AgHg2GaTe4 (I-4)

AgHg2GaTe4 was derived from CuHg2GaTe4 (I-4) by replacing Cu by Ag.

Method
VASP relaxed the cell in PBEsol, with PBE PAW potentials (Ga_d, Ag, Te, Hg), a 520 eV cutoff, Gaussian smearing of 0.02 eV. A copy was also relaxed with the hybrid HSE06 (VASP), the machine-learned potential MACE-MPA-0 and r2SCAN (GPAW).

Computing times, on virtual CPUs of a shared Intel Xeon server
Method | k-points | One run
PBEsol (VASP) | 6×6×6 | not given
r2SCAN (GPAW) | 6×6×6 | 13 min on 8 CPUs
TASK (VASP) | 6×6×6 | not given
r2SCANh (VASP) | 3×3×3 | not given
HSE06 (VASP) | 3×3×3 | not given
MACE-MPA-0 | n/a | under 1 s on 1 CPU
One run is the wall time to compute the 8-atom cell from scratch, at fixed geometry with those k-points, plus any analysis of its bands, orbitals and charges, which differs between methods. Semilocal runs correct the energies, forces and stresses of HSE06 (VASP) for a coarse k-mesh, and a single run's time leaves them out.

Spin-orbit coupling is left out of the properties listed below, though the crystal holds Hg and Te. The HSE06 k-mesh is coarse, which can put its gap about 0.1 eV off.

Structure
data_AgHg2GaTe4
_symmetry_space_group_name_H-M 'I-4'
_symmetry_Int_Tables_number 82
_cell_length_a 6.361
_cell_length_b 6.361
_cell_length_c 12.707
_cell_angle_alpha 90
_cell_angle_beta 90
_cell_angle_gamma 90
loop_
_atom_site_label
_atom_site_fract_x
_atom_site_fract_y
_atom_site_fract_z
Ag1 0 0 0
Ga1 0 0.5 0.25
Te1 0.2309 0.2571 0.1268
Hg1 0 0 0.5
Hg2 0.5 0 0.25

Ga has 4 Te at 2.64 Å; Ag has 4 Te at 2.73 Å; Hg has 4 Te at 2.81 to 2.84 Å.

Stability
At 0 K, PBEsol finds no imaginary vibration at the zone centre.

Properties
Property | PBEsol | HSE06 | MACE-MPA-0 | r2SCAN
Band gap (eV) | 0.00 | 0.46 | n/a | n/a
Formation energy (eV/atom) | −0.182 | −0.333 | −0.253 | n/a
Volume per atom (Å³) | 32.13 | 32.99 | 34.57 | 32.98
Bulk modulus (GPa) | 45 | n/a | 34 | 43
Shear modulus (GPa) | 16 | n/a | 13 | 15
Debye temperature from elasticity (K) | 157 | n/a | 145 | 156
Highest TO phonon at Γ (cm⁻¹) | 199 | n/a | 168 | 200

It has no band gap in PBEsol.